Tetragonal Sr3MgSe2S2 from first principles

Sr3MgSe2S2 was modelled from Sr3CaS4 (P4/mmm) by replacing Ca by Mg, then making a 2 + 2 superlattice of S and Se (001) planes.

How was it computed?
VASP relaxed the cell in r2SCAN, with PBE PAW potentials (Mg, S, Se, Sr_sv), a 450 eV cutoff, Gaussian smearing of 0.02 eV. That geometry also served for the hybrid HSE06 (VASP). A copy was also relaxed with PBEsol (VASP).

Computing times, on virtual CPUs of a shared Intel Xeon server
Method | k-points | One run
r2SCAN (VASP) | 6×6×2 | not given
r2SCAN (GPAW) | 6×6×2 | 6 min on 2 CPUs
PBEsol (VASP) | 6×6×2 | not given
SCAN+rVV10 (VASP) | 6×6×2 | not given
GLLB-SC (GPAW) | 6×6×2 | 82 s on 2 CPUs
HSE06 (VASP) | 4×4×1 | not given
DD-r2SCANH (VASP) | 4×4×1 | not given
One run is the wall time to compute the 8-atom cell from scratch, at fixed geometry with those k-points, plus any analysis of its bands, orbitals and charges, which differs between methods. One run of DD-r2SCANH (VASP) leaves out the run for its permittivity.

A machine-learned potential finds that this structure, once disturbed, distorts and gains at least 38 meV per atom. The formation energy's elemental references include the S8 molecule.

Where are the atoms?
The crystal is tetragonal, P4mm (No. 99), with a = 4.294 Å, c = 11.834 Å. Its sites are Se 1b (1/2, 1/2, 0.9981), 1a (0, 0, 0.2708); S 1b (1/2, 1/2, 0.5012), 1a (0, 0, 0.7284); Mg 1a (0, 0, 0.5067); Sr 1a (0, 0, 0.9953), 1b (1/2, 1/2, 0.2637), 1b (1/2, 1/2, 0.7358).

What does the calculation predict?
Property | r2SCAN | HSE06 | PBEsol
Band gap (eV) | 2.56 | 3.04 | 1.97
Formation energy (eV/atom) | −2.091 | n/a | −1.836
Volume per atom (Å³) | 27.28 | n/a | 26.44
Harmonic-mean electron mass (m_e) | 0.420 | n/a | 0.391

In r2SCAN the gap is direct; the valence edge is mainly Se p and S p; the conduction edge is mainly Sr d. GLLB-SC in the program GPAW disagrees on the band gap, giving 4.30 eV. Local-orbital PBEsol in the program SIESTA disagrees on the harmonic-mean electron mass, giving 0.233 m_e.

What is known of its stability?
At 0 K, PBEsol finds it unstable, with imaginary vibration at the zone centre (down to 147i cm⁻¹).